Relaxed structures: HfWN2

In HfWN2 at 4 GPa, every Hf atom was replaced by Ti or Zr. Each began in the structure of HfWN2, and the atoms and the lattice relaxed at 4 GPa within its symmetry.

HfWN2 (P-6m2), at 4 GPa, relaxed in PBEsol (VASP):
{"group": "P-6m2", "cell": {"a": 2.931, "c": 5.638}, "sites": [["Hf", "1a", 0, 0, 0], ["N", "2i", "2/3", "1/3", 0.2707], ["W", "1d", "1/3", "2/3", 0.5]]}

TiWN2 (P-6m2), at 4 GPa, relaxed in r2SCAN (our DFT code):
{"group": "P-6m2", "cell": {"a": 2.859, "c": 5.477}, "sites": [["N", "2i", "2/3", "1/3", 0.2592], ["Ti", "1a", 0, 0, 0], ["W", "1d", "1/3", "2/3", 0.5]]}

TiWN2 (P-6m2), at 4 GPa, relaxed in PBEsol (VASP):
{"group": "P-6m2", "cell": {"a": 2.857, "c": 5.395}, "sites": [["N", "2i", "2/3", "1/3", 0.255], ["Ti", "1a", 0, 0, 0], ["W", "1d", "1/3", "2/3", 0.5]]}

ZrWN2 (P-6m2), at 4 GPa, relaxed in r2SCAN (our DFT code):
{"group": "P-6m2", "cell": {"a": 2.943, "c": 5.791}, "sites": [["N", "2i", "2/3", "1/3", 0.28], ["W", "1d", "1/3", "2/3", 0.5], ["Zr", "1a", 0, 0, 0]]}

ZrWN2 (P-6m2), at 4 GPa, relaxed in PBEsol (VASP):
{"group": "P-6m2", "cell": {"a": 2.941, "c": 5.701}, "sites": [["N", "2i", "2/3", "1/3", 0.2767], ["W", "1d", "1/3", "2/3", 0.5], ["Zr", "1a", 0, 0, 0]]}
